Hexagonal LaPd3In2 from first principles

The starting structure is a calculated one from the Alexandria database (agm003435138).

The geometry is from r2SCAN (our DFT code, 500 eV cutoff) under symmetry constraints. Values from PBEsol (our DFT code), the machine-learned potential PET-OMAD-S and the hybrid HSE06 (our DFT code) follow a separate relaxation.

Computing times, on virtual CPUs of a shared AMD EPYC server
Method | k-points | One run
r2SCAN (our DFT code) | 8×8×3 | 44 s on 1 CPU
r2SCAN (VASP) | 8×8×3 | not given
PBEsol (our DFT code) | 8×8×3 | 26 s on 1 CPU
r2SCAN+SOC (our DFT code) | 8×8×3 | 69 s on 2 CPUs
HSE06 (our DFT code) | 8×8×3 | 40 s on 12 CPUs
PET-OMAD-S | n/a | under 1 s on 1 CPU
One run is the wall time to compute the 12-atom cell from scratch, at fixed geometry with those k-points, plus any analysis of its bands, orbitals and charges, which differs between methods.

HSE06 tends to make a metal's bands too wide and its moments too large, so a GGA is often nearer to measurement. The density of states is a broadened average over interpolated bands, and can be 20% or more from the value at the Fermi level itself. The k-mesh alone can make changes of about 3% in the density of states, so its trend here is hardly resolved.

The crystal is hexagonal (P63/mmc). Its primitive cell in POSCAR format:
LaPd3In2
1.0
4.641 0 0
-2.3205 4.0192 0
0 0 13.245
Pd In La
6 4 2
Direct
0 0 0
0 0 0.5
0.3333 0.6667 0.131
0.6667 0.3333 0.869
0.6667 0.3333 0.631
0.3333 0.6667 0.369
0.3333 0.6667 0.5771
0.6667 0.3333 0.4229
0.6667 0.3333 0.0771
0.3333 0.6667 0.9229
0 0 0.25
0 0 0.75

Property | r2SCAN | PBEsol | PET-OMAD-S | HSE06
Formation energy (eV/atom) | −0.764 | −0.696 | −0.695 | −0.883
Bulk modulus (GPa) | n/a | 108 | 98 | 97
Density of states within 0.4 eV of E_F (states/eV per atom) | 0.49 | 0.53 | n/a | 0.43
Shear modulus (GPa) | n/a | 32 | 25 | 33

At 0 K, PBEsol finds no imaginary vibration at the zone centre.